Relaxed structures: SmIr3B

Biaxial strain was applied to SmIr3B in the (001) plane. Positive strain is tensile. The atoms and the rest of the lattice relaxed, so that the only stress is the imposed one.

SmIr3B (Pm-3m), -1.5% biaxial strain in the (001) plane, spin-polarized, relaxed in PBEsol (VASP):
{"group": "P4/mmm", "cell": {"a": 4.146, "c": 4.249}, "sites": [["B", "1d", 0.5, 0.5, 0.5], ["Ir", "1c", 0.5, 0.5, 0], ["Ir", "2e", 0, 0.5, 0.5], ["Sm", "1a", 0, 0, 0]]}

SmIr3B (Pm-3m), -1.5% biaxial strain in the (001) plane, spin-polarized, relaxed in r2SCAN (VASP):
{"group": "P4/mmm", "cell": {"a": 4.174, "c": 4.279}, "sites": [["B", "1d", 0.5, 0.5, 0.5], ["Ir", "1c", 0.5, 0.5, 0], ["Ir", "2e", 0, 0.5, 0.5], ["Sm", "1a", 0, 0, 0]]}

SmIr3B (Pm-3m), -0.75% biaxial strain in the (001) plane, spin-polarized, relaxed in PBEsol (VASP):
{"group": "P4/mmm", "cell": {"a": 4.177, "c": 4.229}, "sites": [["B", "1d", 0.5, 0.5, 0.5], ["Ir", "1c", 0.5, 0.5, 0], ["Ir", "2e", 0, 0.5, 0.5], ["Sm", "1a", 0, 0, 0]]}

SmIr3B (Pm-3m), -0.75% biaxial strain in the (001) plane, spin-polarized, relaxed in r2SCAN (VASP):
{"group": "P4/mmm", "cell": {"a": 4.206, "c": 4.258}, "sites": [["B", "1d", 0.5, 0.5, 0.5], ["Ir", "1c", 0.5, 0.5, 0], ["Ir", "2e", 0, 0.5, 0.5], ["Sm", "1a", 0, 0, 0]]}

SmIr3B (Pm-3m), +0.75% biaxial strain in the (001) plane, spin-polarized, relaxed in PBEsol (VASP):
{"group": "P4/mmm", "cell": {"a": 4.24, "c": 4.189}, "sites": [["B", "1d", 0.5, 0.5, 0.5], ["Ir", "1c", 0.5, 0.5, 0], ["Ir", "2e", 0, 0.5, 0.5], ["Sm", "1a", 0, 0, 0]]}

SmIr3B (Pm-3m), +0.75% biaxial strain in the (001) plane, spin-polarized, relaxed in r2SCAN (VASP):
{"group": "P4/mmm", "cell": {"a": 4.27, "c": 4.218}, "sites": [["B", "1d", 0.5, 0.5, 0.5], ["Ir", "1c", 0.5, 0.5, 0], ["Ir", "2e", 0, 0.5, 0.5], ["Sm", "1a", 0, 0, 0]]}

SmIr3B (Pm-3m), +1.5% biaxial strain in the (001) plane, spin-polarized, relaxed in PBEsol (VASP):
{"group": "P4/mmm", "cell": {"a": 4.272, "c": 4.171}, "sites": [["B", "1d", 0.5, 0.5, 0.5], ["Ir", "1c", 0.5, 0.5, 0], ["Ir", "2e", 0, 0.5, 0.5], ["Sm", "1a", 0, 0, 0]]}

SmIr3B (Pm-3m), +1.5% biaxial strain in the (001) plane, other dimensions held, spin-polarized, relaxed in PBEsol (VASP):
{"group": "P4/mmm", "cell": {"a": 4.272, "c": 4.209}, "sites": [["B", "1d", 0.5, 0.5, 0.5], ["Ir", "1c", 0.5, 0.5, 0], ["Ir", "2e", 0, 0.5, 0.5], ["Sm", "1a", 0, 0, 0]]}

SmIr3B (Pm-3m), +1.5% biaxial strain in the (001) plane, other dimensions held, spin-polarized, relaxed in r2SCAN (VASP):
{"group": "P4/mmm", "cell": {"a": 4.301, "c": 4.238}, "sites": [["B", "1d", 0.5, 0.5, 0.5], ["Ir", "1c", 0.5, 0.5, 0], ["Ir", "2e", 0, 0.5, 0.5], ["Sm", "1a", 0, 0, 0]]}
